Relaxed structures: MgCd2ZnS4

Films of MgCd2ZnS4 with (11-20) faces were cut to different thicknesses. Each has the bulk's composition, and bare surfaces. Indices refer to the conventional cell of the ordered crystal (P3m1). The in-plane lattice was held at the bulk's, and all atoms relaxed.

The (11-20) surface of MgCd2ZnS4 (P3m1), 4.0 Å film, relaxed in PBEsol:
16
Lattice="13.119 0 0 0 6.9342 0 0 0 15.0018" pbc="T T F"
S 4.251 5.854 6.245
S 7.632 3.484 6.273
S 0.874 3.388 6.355
S 10.671 5.765 6.553
Cd 3.15 3.849 7.13
Zn 9.684 3.815 7.122
Cd 6.523 5.51 7.097
Mg 12.919 5.317 7.199
Mg 12.919 1.85 7.802
Zn 9.684 0.348 7.88
Cd 3.15 0.382 7.872
Cd 6.523 2.043 7.905
S 10.671 2.298 8.449
S 0.874 6.855 8.647
S 7.632 0.017 8.729
S 4.251 2.387 8.757

The (11-20) surface of MgCd2ZnS4 (P3m1), 6.0 Å film, relaxed in PBEsol:
24
Lattice="13.119 0 0 0 6.9342 0 0 0 17.0037" pbc="T T F"
S 7.628 3.308 6.317
S 4.162 5.974 6.282
S 0.721 3.326 6.399
S 10.58 5.838 6.535
Cd 3.05 3.865 6.807
Cd 6.486 5.411 6.769
Mg 12.902 5.46 6.827
Zn 9.704 3.818 6.994
Cd 3.456 0.018 8.502
Mg 0.043 2.272 8.502
Cd 6.806 2.348 8.502
S 10.643 2.3 8.502
S 4.233 2.427 8.502
S 0.85 6.864 8.502
S 7.565 6.88 8.502
Zn 9.928 6.904 8.502
Zn 9.704 3.818 10.01
Cd 3.05 3.865 10.197
Cd 6.486 5.411 10.235
Mg 12.902 5.46 10.177
S 10.58 5.838 10.469
S 0.721 3.326 10.605
S 7.628 3.308 10.687
S 4.162 5.974 10.721

The (11-20) surface of MgCd2ZnS4 (P3m1), 8.0 Å film, relaxed in PBEsol:
32
Lattice="13.119 0 0 0 6.9342 0 0 0 19.0055" pbc="T T F"
S 4.176 5.919 6.222
S 7.643 3.355 6.258
S 0.699 3.371 6.351
S 10.552 5.816 6.591
Cd 3.013 3.873 6.874
Cd 6.481 5.413 6.863
Mg 12.849 5.434 6.99
Zn 9.669 3.809 7.112
Cd 3.373 0.023 8.339
Cd 6.72 2.321 8.318
Mg 0.013 2.268 8.381
Zn 9.902 0.006 8.481
S 4.187 2.399 8.505
S 7.558 6.902 8.548
S 10.637 2.298 8.563
S 0.817 6.892 8.572
S 0.817 3.424 10.433
S 10.637 5.765 10.442
S 7.558 3.435 10.457
Zn 9.902 3.473 10.524
S 4.187 5.866 10.501
Mg 0.013 5.735 10.624
Cd 3.373 3.49 10.667
Cd 6.72 5.788 10.688
Zn 9.669 0.342 11.893
Mg 12.849 1.967 12.016
Cd 3.013 0.406 12.131
Cd 6.481 1.946 12.142
S 10.552 2.349 12.415
S 0.699 6.838 12.655
S 7.643 6.822 12.747
S 4.176 2.452 12.783

The (11-20) surface of MgCd2ZnS4 (P3m1), 10.0 Å film, relaxed in PBEsol:
40
Lattice="13.119 0 0 0 6.9342 0 0 0 21.0073" pbc="T T F"
S 4.154 5.929 6.208
S 7.638 3.329 6.279
S 0.667 3.347 6.385
S 10.531 5.815 6.635
Cd 2.989 3.877 6.818
Cd 6.464 5.398 6.793
Mg 12.837 5.438 6.938
Zn 9.654 3.804 7.136
Cd 3.369 0.015 8.354
Cd 6.73 2.341 8.381
S 4.19 2.388 8.422
Mg 13.105 2.286 8.455
S 0.813 6.912 8.491
S 7.554 6.913 8.454
S 10.618 2.287 8.595
Zn 9.896 6.923 8.552
S 0.753 3.443 10.504
S 7.575 3.444 10.504
Cd 3.291 3.47 10.504
Zn 9.917 3.484 10.504
Mg 0.002 5.784 10.504
S 4.144 5.846 10.504
Cd 6.668 5.792 10.504
S 10.629 5.777 10.504
S 10.618 2.287 12.413
S 0.813 6.912 12.516
Zn 9.896 6.923 12.456
Cd 6.73 2.341 12.626
Mg 13.105 2.286 12.552
S 4.19 2.388 12.586
S 7.554 6.913 12.553
Cd 3.369 0.015 12.654
Zn 9.654 3.804 13.871
Mg 12.837 5.438 14.07
Cd 2.989 3.877 14.19
Cd 6.464 5.398 14.215
S 10.531 5.815 14.372
S 0.667 3.347 14.622
S 7.638 3.329 14.728
S 4.154 5.929 14.8
